Relaxed structures: CaLa2Pd2

One point defect at a time was put into CaLa2Pd2: Ca vacancy; Ca interstitial. The perfect cell has 30 atoms. Its lattice was held, and the atoms relaxed.

A neutral Ca vacancy in CaLa2Pd2 (P4/mbm), 30-atom cell, relaxed in r2SCAN:
{"group": "P4/m", "cell": {"a": 8.072, "c": 12.476}, "sites": [["Ca", "1c", 0.5, 0.5, 0], ["Ca", "2g", 0, 0, 0.343], ["Ca", "2h", 0.5, 0.5, 0.3237], ["La", "4k", 0.1666, 0.6589, 0.5], ["La", "8l", 0.1528, 0.6754, 0.1603], ["Pd", "4j", 0.1421, 0.3857, 0], ["Pd", "8l", 0.1302, 0.3688, 0.3289]]}

A neutral Ca vacancy in CaLa2Pd2 (P4/mbm), 30-atom cell, relaxed in PBEsol:
{"group": "P4/m", "cell": {"a": 7.958, "c": 12.259}, "sites": [["Ca", "1c", 0.5, 0.5, 0], ["Ca", "2g", 0, 0, 0.3426], ["Ca", "2h", 0.5, 0.5, 0.3239], ["La", "4k", 0.1665, 0.6586, 0.5], ["La", "8l", 0.1533, 0.675, 0.1607], ["Pd", "4j", 0.1408, 0.3836, 0], ["Pd", "8l", 0.13, 0.3693, 0.3291]]}

A neutral Ca interstitial in CaLa2Pd2 (P4/mbm), 30-atom cell, relaxed in r2SCAN:
{"group": "Amm2", "cell": {"a": 12.476, "b": 11.415, "c": 11.415}, "sites": [["Ca", "2a", 0, 0, 0.1109], ["Ca", "4d", 0, 0.24, 0.7469], ["Ca", "8f", 0.3407, 0.2222, 0.2358], ["La", "2b", 0.5, 0, 0.397], ["La", "2b", 0.5, 0, 0.6865], ["La", "4c", 0.1667, 0, 0.3611], ["La", "4c", 0.1758, 0, 0.673], ["La", "4e", 0.5, 0.1674, 0.9795], ["La", "8f", 0.1775, 0.1793, 0.9787], ["Pd", "2a", 0, 0, 0.8591], ["Pd", "2b", 0.5, 0, 0.1626], ["Pd", "4c", 0.2776, 0, 0.1239], ["Pd", "4c", 0.3333, 0, 0.8674], ["Pd", "4d", 0, 0.1336, 0.5054], ["Pd", "8f", 0.3323, 0.1356, 0.5107]]}

A neutral Ca interstitial in CaLa2Pd2 (P4/mbm), 30-atom cell, relaxed in PBEsol:
{"group": "Amm2", "cell": {"a": 12.259, "b": 11.254, "c": 11.254}, "sites": [["Ca", "2a", 0, 0, 0.1143], ["Ca", "4d", 0, 0.2419, 0.7463], ["Ca", "8f", 0.3406, 0.2236, 0.2365], ["La", "2b", 0.5, 0, 0.3966], ["La", "2b", 0.5, 0, 0.6849], ["La", "4c", 0.1683, 0, 0.3605], ["La", "4c", 0.1741, 0, 0.6722], ["La", "4e", 0.5, 0.1677, 0.9785], ["La", "8f", 0.1752, 0.1789, 0.9784], ["Pd", "2a", 0, 0, 0.8606], ["Pd", "2b", 0.5, 0, 0.1619], ["Pd", "4c", 0.2779, 0, 0.123], ["Pd", "4c", 0.3319, 0, 0.8683], ["Pd", "4d", 0, 0.1325, 0.5047], ["Pd", "8f", 0.3317, 0.1356, 0.5115]]}
